Relaxed structures: Ga3AlSb4

In Ga3AlSb4, every Al atom was replaced by B or In. Each began in the structure of Ga3AlSb4, and the atoms and the lattice relaxed within its symmetry.

Ga3BSb4 (R3m), relaxed in LDA (VASP):
{"group": "R3m", "cell": {"a": 4.133, "c": 40.842}, "sites": [["B", "3a", 0, 0, 0.0009], ["Ga", "3a", 0, 0, 0.2541], ["Ga", "3a", 0, 0, 0.5002], ["Ga", "3a", 0, 0, 0.7464], ["Sb", "3a", 0, 0, 0.0564], ["Sb", "3a", 0, 0, 0.3181], ["Sb", "3a", 0, 0, 0.564], ["Sb", "3a", 0, 0, 0.8101]]}
